Crystal record: Y2InGaS6 (P-6m2)

This crystal was derived from Sc2InGaO6 (P-6m2; itself made from ScGaO3 by substitution) by replacing Sc by Y, then replacing O by S.

PBEsol: plane-wave DFT (VASP), gave the structure
HSE06@PBE: hybrid DFT (GPAW), at the PBEsol geometry
MACE-MPA-0+D3(BJ): machine-learned potential, relaxed for itself

Computing times, on virtual CPUs of a shared server
Method | k-points | One run
PBEsol (VASP) | 7×7×2 | not given
HSE06@PBE (GPAW) | 4×4×1 | 88 s on 4 CPUs
MACE-MPA-0+D3(BJ) | n/a | under 1 s on 1 CPU
One run is the wall time to compute the 10-atom cell from scratch, at fixed geometry with those k-points, plus any analysis of its bands, orbitals and charges, which differs between methods.

A machine-learned potential finds that this structure, once disturbed, distorts and gains at least 57 meV per atom. The HSE06@PBE k-mesh misses a band edge, which was reached by a step of 0.25 eV along the PBEsol bands. The formation energy's elemental references include the S8 molecule.

The crystal is hexagonal (P-6m2). Its primitive cell in POSCAR format:
Y2InGaS6
1.0
2.1104 0 3.6553
-4.2208 0 0
0 -15.0554 0
S Y Ga In
6 2 1 1
Direct
0.6667 0.3333 0.343
0 0 0.5
0.6667 0.3333 0.657
0 0 0
0.3333 0.6667 0.8264
0.3333 0.6667 0.1736
0 0 0.2604
0 0 0.7396
0.6667 0.3333 0.5
0.3333 0.6667 0

Band gap (eV): PBEsol gives 0.30, HSE06@PBE gives 1.32
Formation energy (eV/atom): PBEsol gives −1.265, MACE-MPA-0+D3(BJ) gives −1.371
Volume per atom (Å³): PBEsol gives 23.23, MACE-MPA-0+D3(BJ) gives 23.36
Bulk modulus (GPa): MACE-MPA-0+D3(BJ) gives 76
Harmonic-mean electron mass (m_e): PBEsol gives 0.166
Harmonic-mean hole mass (m_e): PBEsol gives 0.61

In PBEsol the gap is indirect; the valence edge is mainly S p.

At 0 K, local-orbital LDA in the program CP2K finds it unstable, with imaginary vibration at the zone centre (down to 158i cm⁻¹).